Crystal record: Al2CO (R3m)

Al2CO was derived from Al2CS (R3m; itself made from GaSb by substitution) by replacing S by O.

PBE+D3(BJ): plane-wave DFT (Quantum ESPRESSO), gave the structure

Computing times, on virtual CPUs of a shared server
Method | k-points | One run
PBE+D3(BJ) (Quantum ESPRESSO) | 10×10×10 | 78 s on 2 CPUs
One run is the wall time to compute the 4-atom cell from scratch, at fixed geometry with those k-points, plus any analysis of its bands, orbitals and charges, which differs between methods.

The formation energy's elemental references include diamond-cubic C.

data_Al2CO
_symmetry_space_group_name_H-M 'R3m'
_symmetry_Int_Tables_number 160
_cell_length_a 3.226
_cell_length_b 3.226
_cell_length_c 15.096
_cell_angle_alpha 90
_cell_angle_beta 90
_cell_angle_gamma 120
loop_
_atom_site_label
_atom_site_fract_x
_atom_site_fract_y
_atom_site_fract_z
C1 0 0 0.8713
Al1 0 0 0.9957
Al2 0 0 0.5084
O1 0 0 0.3746

Property | PBE+D3(BJ)
Formation energy (eV/atom) | −1.097
Volume per atom (Å³) | 11.34

It has no band gap in PBE+D3(BJ).

At 0 K, PBE+D3(BJ) in the program VASP finds no imaginary vibration at the zone centre.